Relaxed structures: Li2BaMgAsPO8

The amount of Hg in Li2BaMgAsPO8 was varied, by putting it in place of one Li atom (site 1 of 2) in cells of 42 and 28 atoms. In each cell the atoms and the lattice relaxed.

Hg substituting for Li (site 1 of 2) in Li2BaMgAsPO8 (P3), 16.7% Hg, spin-polarized, relaxed in PBEsol (VASP):
{"group": "R3", "cell": {"a": 9.031, "c": 21.551}, "sites": [["As", "3a", 0, 0, 0.0837], ["As", "3a", 0, 0, 0.4127], ["As", "3a", 0, 0, 0.7509], ["Ba", "9b", 0.0015, 0.6766, 0.5008], ["Hg", "3a", 0, 0, 0.6084], ["Li", "3a", 0, 0, 0.2528], ["Li", "3a", 0, 0, 0.9207], ["Li", "9b", 0.0004, 0.3351, 0.4141], ["Mg", "9b", 0.0015, 0.6705, 0.9987], ["O", "3a", 0, 0, 0.1626], ["O", "3a", 0, 0, 0.4918], ["O", "3a", 0, 0, 0.83], ["O", "9b", 0.0004, 0.33, 0.8428], ["O", "9b", 0.0845, 0.8748, 0.7277], ["O", "9b", 0.0875, 0.879, 0.0593], ["O", "9b", 0.0886, 0.8794, 0.3898], ["O", "9b", 0.1673, 0.3647, 0.2727], ["O", "9b", 0.1838, 0.4053, 0.6064], ["O", "9b", 0.1967, 0.8018, 0.9354], ["P", "9b", 0.0004, 0.3455, 0.5811]]}

Hg substituting for Li (site 1 of 2) in Li2BaMgAsPO8 (P3), 25% Hg, relaxed in PBEsol (VASP):
28
Lattice="5.2222 0 0 -2.6111 4.5226 0 0 0 14.4657" pbc="T T T"
Hg 2.611 1.508 1.312
O -0.06 1.557 1.348
O 1.292 3.692 1.348
O -1.232 3.796 1.348
P 0 3.015 1.888
O 0 3.015 3.425
Ba 0 0 3.654
O 2.611 1.508 3.84
As 2.611 1.508 5.542
Li 0 3.015 5.612
O 3.561 0.167 6.051
O 0.975 1.355 6.051
O 3.297 3.001 6.051
Mg 0 0 7.312
O -0.569 1.644 8.576
O 1.472 3.208 8.576
O -0.903 4.193 8.576
Li 2.611 1.508 8.934
P 0 3.015 9.07
O 0 3.015 10.62
Ba 0 0 10.78
O 2.611 1.508 10.892
As 2.611 1.508 12.594
Li 0 3.015 12.622
O 3.578 0.176 13.099
O 0.974 1.336 13.099
O 3.281 3.011 13.099
Mg 0 0 14.431
